Relaxed structures: Zr3Al3C5

In Zr3Al3C5, every Zr atom was replaced by Hf or Ta. Each began in the structure of Zr3Al3C5, and the atoms and the lattice relaxed within its symmetry.

Ta3Al3C5 (P63/mmc), held on the lattice of Zr3Al3C5, relaxed in r2SCAN (VASP):
{"group": "P6_3/mmc", "cell": {"a": 3.348, "c": 27.626}, "sites": [["Al", "2b", 0, 0, 0.25], ["Al", "4f", "1/3", "2/3", 0.1722], ["C", "2c", "1/3", "2/3", 0.25], ["C", "4e", 0, 0, 0.1461], ["C", "4f", "1/3", "2/3", 0.0469], ["Ta", "2a", 0, 0, 0], ["Ta", "4f", "1/3", "2/3", 0.5891]]}
